Relaxed structures: Ca3GeO

Hydrostatic pressure was applied to Ca3GeO. The atoms and the lattice relaxed at each pressure.

Ca3GeO (Pm-3m), relaxed in SOGGA11 (VASP):
{"group": "Pm-3m", "cell": {"a": 4.826}, "sites": [["Ca", "3c", 0, 0.5, 0.5], ["Ge", "1a", 0, 0, 0], ["O", "1b", 0.5, 0.5, 0.5]]}

Ca3GeO (Pm-3m), relaxed in BLYP (VASP):
{"group": "Pm-3m", "cell": {"a": 4.784}, "sites": [["Ca", "3c", 0, 0.5, 0.5], ["Ge", "1a", 0, 0, 0], ["O", "1b", 0.5, 0.5, 0.5]]}

Ca3GeO (Pm-3m), at 2 GPa, relaxed in r2SCAN (our DFT code):
{"group": "Pm-3m", "cell": {"a": 4.659}, "sites": [["Ca", "3c", 0, 0.5, 0.5], ["Ge", "1a", 0, 0, 0], ["O", "1b", 0.5, 0.5, 0.5]]}

Ca3GeO (Pm-3m), at 2 GPa, relaxed in SOGGA11 (VASP):
{"group": "Pm-3m", "cell": {"a": 4.767}, "sites": [["Ca", "3c", 0, 0.5, 0.5], ["Ge", "1a", 0, 0, 0], ["O", "1b", 0.5, 0.5, 0.5]]}

Ca3GeO (Pm-3m), at 2 GPa, relaxed in BLYP (VASP):
{"group": "Pm-3m", "cell": {"a": 4.731}, "sites": [["Ca", "3c", 0, 0.5, 0.5], ["Ge", "1a", 0, 0, 0], ["O", "1b", 0.5, 0.5, 0.5]]}

Ca3GeO (Pm-3m), at 4 GPa, relaxed in r2SCAN (our DFT code):
{"group": "Pm-3m", "cell": {"a": 4.619}, "sites": [["Ca", "3c", 0, 0.5, 0.5], ["Ge", "1a", 0, 0, 0], ["O", "1b", 0.5, 0.5, 0.5]]}

Ca3GeO (Pm-3m), at 4 GPa, relaxed in SOGGA11 (VASP):
{"group": "Pm-3m", "cell": {"a": 4.716}, "sites": [["Ca", "3c", 0, 0.5, 0.5], ["Ge", "1a", 0, 0, 0], ["O", "1b", 0.5, 0.5, 0.5]]}

Ca3GeO (Pm-3m), at 4 GPa, relaxed in BLYP (VASP):
{"group": "Pm-3m", "cell": {"a": 4.684}, "sites": [["Ca", "3c", 0, 0.5, 0.5], ["Ge", "1a", 0, 0, 0], ["O", "1b", 0.5, 0.5, 0.5]]}

Ca3GeO (Pm-3m), at 8 GPa, relaxed in r2SCAN (our DFT code):
{"group": "Pm-3m", "cell": {"a": 4.55}, "sites": [["Ca", "3c", 0, 0.5, 0.5], ["Ge", "1a", 0, 0, 0], ["O", "1b", 0.5, 0.5, 0.5]]}

Ca3GeO (Pm-3m), at 8 GPa, relaxed in PBEsol (our DFT code):
{"group": "Pm-3m", "cell": {"a": 4.514}, "sites": [["Ca", "3c", 0, 0.5, 0.5], ["Ge", "1a", 0, 0, 0], ["O", "1b", 0.5, 0.5, 0.5]]}

Ca3GeO (Pm-3m), at 8 GPa, relaxed in SOGGA11 (VASP):
{"group": "Pm-3m", "cell": {"a": 4.631}, "sites": [["Ca", "3c", 0, 0.5, 0.5], ["Ge", "1a", 0, 0, 0], ["O", "1b", 0.5, 0.5, 0.5]]}

Ca3GeO (Pm-3m), at 8 GPa, relaxed in BLYP (VASP):
{"group": "Pm-3m", "cell": {"a": 4.606}, "sites": [["Ca", "3c", 0, 0.5, 0.5], ["Ge", "1a", 0, 0, 0], ["O", "1b", 0.5, 0.5, 0.5]]}

Ca3GeO (Pm-3m), at 8 GPa, relaxed in HSE06 (VASP):
{"group": "Pm-3m", "cell": {"a": 4.565}, "sites": [["Ca", "3c", 0, 0.5, 0.5], ["Ge", "1a", 0, 0, 0], ["O", "1b", 0.5, 0.5, 0.5]]}
